Relaxed structures: Y3AuZn2

Films of Y3AuZn2 with (11-20) faces were cut to different thicknesses. Each has the bulk's composition, and bare surfaces. Indices refer to the conventional cell of the ordered crystal (P-3m1). On the cubic axes of the simpler crystal in which Zn and Au aren't told apart, (11-20) is of the type {110}. The in-plane lattice was held at the bulk's, and all atoms relaxed.

The (11-20) surface of Y3AuZn2 (P-3m1), 5.0 Å film, relaxed in r2SCAN:
12
Lattice="6.1978 0 0 0 8.7385 0 0 0 15.4965" pbc="T T F"
Y 4.12 1.521 6.422
Y 0 4.369 6.437
Y 2.078 7.218 6.422
Zn 0.947 1.42 6.643
Zn 5.251 7.318 6.643
Au 3.099 4.369 6.891
Au 3.099 0 8.606
Zn 5.251 2.949 8.854
Zn 0.947 5.79 8.854
Y 0 0 9.06
Y 2.078 2.849 9.074
Y 4.12 5.89 9.074

The (11-20) surface of Y3AuZn2 (P-3m1), 5.0 Å film, relaxed in PBEsol:
12
Lattice="6.1233 0 0 0 8.6473 0 0 0 15.4965" pbc="T T F"
Y 4.076 1.507 6.42
Y 2.048 7.14 6.42
Y 0 4.324 6.469
Zn 0.962 1.418 6.669
Zn 5.162 7.229 6.669
Au 3.062 4.324 6.918
Au 3.062 0 8.579
Zn 5.162 2.906 8.827
Zn 0.962 5.742 8.827
Y 0 0 9.028
Y 2.048 2.816 9.077
Y 4.076 5.831 9.077

The (11-20) surface of Y3AuZn2 (P-3m1), 7.5 Å film, relaxed in r2SCAN:
18
Lattice="6.1978 0 0 0 8.7385 0 0 0 17.993" pbc="T T F"
Zn 0.919 1.395 6.463
Y 4.087 1.479 6.492
Y 0 4.369 6.455
Y 2.111 7.26 6.492
Zn 5.279 7.344 6.463
Au 3.099 4.369 6.801
Y 0 0 8.996
Au 3.099 0 8.996
Y 2.026 2.868 8.996
Zn 5.207 2.937 8.996
Zn 0.991 5.802 8.996
Y 4.172 5.871 8.996
Au 3.099 4.369 11.192
Zn 0.919 1.395 11.53
Y 4.087 1.479 11.501
Y 0 4.369 11.538
Y 2.111 7.26 11.501
Zn 5.279 7.344 11.53

The (11-20) surface of Y3AuZn2 (P-3m1), 7.5 Å film, relaxed in PBEsol:
18
Lattice="6.1233 0 0 0 8.6473 0 0 0 17.993" pbc="T T F"
Zn 0.911 1.38 6.5
Y 4.033 1.466 6.521
Y 0 4.324 6.493
Y 2.09 7.182 6.521
Zn 5.212 7.268 6.5
Au 3.062 4.324 6.826
Y 0 0 8.996
Au 3.062 0 8.996
Y 1.983 2.837 8.996
Zn 5.12 2.903 8.996
Zn 1.003 5.745 8.996
Y 4.14 5.811 8.996
Au 3.062 4.324 11.167
Zn 0.911 1.38 11.493
Y 4.033 1.466 11.472
Y 0 4.324 11.5
Y 2.09 7.182 11.472
Zn 5.212 7.268 11.493

The (11-20) surface of Y3AuZn2 (P-3m1), 10.0 Å film, relaxed in r2SCAN:
24
Lattice="6.1978 0 0 0 8.7385 0 0 0 20.4894" pbc="T T F"
Y 4.097 1.492 6.445
Y 0 4.369 6.424
Y 2.101 7.247 6.445
Zn 0.938 1.371 6.565
Zn 5.26 7.368 6.565
Au 3.099 4.369 6.779
Au 3.099 0 8.798
Zn 5.239 2.924 8.839
Zn 0.959 5.814 8.839
Y 2.067 2.894 9.038
Y 4.131 5.845 9.038
Y 0 0 9.075
Y 0 4.369 11.415
Y 4.131 1.475 11.452
Y 2.067 7.263 11.452
Zn 0.959 1.445 11.65
Au 3.099 4.369 11.691
Zn 5.239 7.293 11.65
Au 3.099 0 13.71
Zn 5.26 2.999 13.925
Zn 0.938 5.74 13.925
Y 2.101 2.877 14.044
Y 4.097 5.861 14.044
Y 0 0 14.065

The (11-20) surface of Y3AuZn2 (P-3m1), 10.0 Å film, relaxed in PBEsol:
24
Lattice="6.1233 0 0 0 8.6473 0 0 0 20.4894" pbc="T T F"
Y 4.045 1.481 6.472
Y 0 4.324 6.456
Y 2.078 7.166 6.472
Zn 0.931 1.358 6.618
Zn 5.192 7.29 6.618
Au 3.062 4.324 6.827
Au 3.062 0 8.793
Zn 5.168 2.896 8.842
Zn 0.955 5.752 8.842
Y 0 0 9.094
Y 2.033 2.865 9.063
Y 4.091 5.783 9.063
Y 4.091 1.459 11.427
Y 0 4.324 11.395
Y 2.033 7.188 11.427
Zn 0.955 1.428 11.647
Zn 5.168 7.219 11.647
Au 3.062 4.324 11.696
Au 3.062 0 13.662
Zn 5.192 2.966 13.872
Zn 0.931 5.681 13.872
Y 0 0 14.033
Y 2.078 2.842 14.018
Y 4.045 5.805 14.018
